Tetragonal Sn2Pb2Se3Te from first principles

Sn2Pb2Se3Te was derived from Sn2Ge2Se3Te (P4/mmm; itself made from GeSe by substitution) by replacing Ge by Pb.

Method
The geometry is from r2SCAN (VASP, 500 eV cutoff) under symmetry constraints. Values from PBEsol (VASP) and the machine-learned potential PET-OMAD-S follow a separate relaxation.

Computing times, on virtual CPUs of a shared AMD EPYC server
Method | k-points | One run
r2SCAN (VASP) | 7×7×7 | not given
r2SCAN (GPAW) | 7×7×7 | 6.5 min on 8 CPUs
PBEsol (VASP) | 7×7×7 | not given
TASK (GPAW) | 7×7×7 | 7.9 min on 2 CPUs
HSE06 (PySCF) | 4×4×4 | not given
PET-OMAD-S | n/a | under 1 s on 1 CPU
One run is the wall time to compute the 8-atom cell from scratch, at fixed geometry with those k-points, plus any analysis of its bands, orbitals and charges, which differs between methods.

A machine-learned potential finds that this structure, once disturbed, distorts and gains at least 12 meV per atom.

Structure
data_Sn2Pb2Se3Te
_symmetry_space_group_name_H-M 'P4/mmm'
_symmetry_Int_Tables_number 123
_cell_length_a 6.214
_cell_length_b 6.214
_cell_length_c 6.194
_cell_angle_alpha 90
_cell_angle_beta 90
_cell_angle_gamma 90
loop_
_atom_site_label
_atom_site_fract_x
_atom_site_fract_y
_atom_site_fract_z
Pb1 0 0.5 0.5
Se1 0 0.5 0
Se2 0 0 0.5
Sn1 0 0 0
Sn2 0.5 0.5 0
Te1 0.5 0.5 0.5

Properties
Property | Method and value
Formation energy (eV/atom) | r2SCAN gives −0.465, PBEsol gives −0.413, PET-OMAD-S gives −0.414
Volume per atom (Å³) | r2SCAN gives 29.90, PBEsol gives 28.80, PET-OMAD-S gives 28.84
Bulk modulus (GPa) | PET-OMAD-S gives 50
Shear modulus (GPa) | PET-OMAD-S gives 22
Debye temperature from elasticity (K) | PET-OMAD-S gives 188
Highest TO phonon at Γ (cm⁻¹) | PET-OMAD-S gives 112

It has no band gap in r2SCAN.

Stability
The polar vibrations of monochalcogenides of Ge, Sn or Pb are sensitive to the pseudopotential, the basis and, with a narrow gap or none, the k-mesh. Under one functional, two programs can differ on them by tens of cm⁻¹, and even on whether the cell is stable, so a difference between methods needn't come from the functional. At 0 K, local-orbital LDA in the program CP2K finds it unstable, with imaginary vibration at the zone centre (down to 57i cm⁻¹).